Computed properties of Co6HgSn (R-3m)

This crystal was modelled from Ni6HgSn (R-3m; itself made from Cu3Sn by substitution) by replacing Ni by Co.

How was it computed?
VASP relaxed the cell in PBEsol, with PBE PAW potentials (Co, Sn_d, Hg), a 450 eV cutoff, Gaussian smearing of 0.1 eV. A copy was also relaxed with the machine-learned potential SevenNet-l3i5.

Computing times, on virtual CPUs of a shared server
Method | k-points | One run
PBEsol (VASP) | 10×10×10 | 3.5 min on 12 CPUs
SevenNet-l3i5 | n/a | under 1 s on 1 CPU
One run is the wall time to compute the 8-atom cell from scratch, at fixed geometry with those k-points, plus any analysis of its bands, orbitals and charges, which differs between methods.

The density of states is a broadened average over interpolated bands, and can be 20% or more from the value at the Fermi level itself. Bulk Co6HgSn was computed with parallel spins. At its relaxed geometry under PBEsol, one antiparallel start ends about 190 meV per magnetic atom higher, and no other order was tried.

What does the calculation predict?
Formation energy (eV/atom): PBEsol gives 0.250, SevenNet-l3i5 gives 0.242
Spin moment per atom (μB): PBEsol gives 1.05
Volume per atom (Å³): PBEsol gives 12.67, SevenNet-l3i5 gives 13.10
Density of states at E_F (states/eV per atom): PBEsol gives 1.44

It has no band gap in PBEsol, and the states at the Fermi level are mainly Co d.

What is known of its stability?
At 0 K, SevenNet-l3i5 finds almost no stiffness against one strain. In PBEsol it is unstable against its elements.

Where are the atoms?
{"space_group": "R-3m (No. 166, hexagonal axes)", "abc_angstrom": [4.152, 4.152, 20.366], "angles": [90, 90, 120], "sites": [["Co", "6c", 0, 0, 0.2539], ["Co", "6c", 0, 0, 0.1278], ["Co", "6c", 0, 0, 0.3777], ["Sn", "3b", 0, 0, 0.5], ["Hg", "3a", 0, 0, 0]]}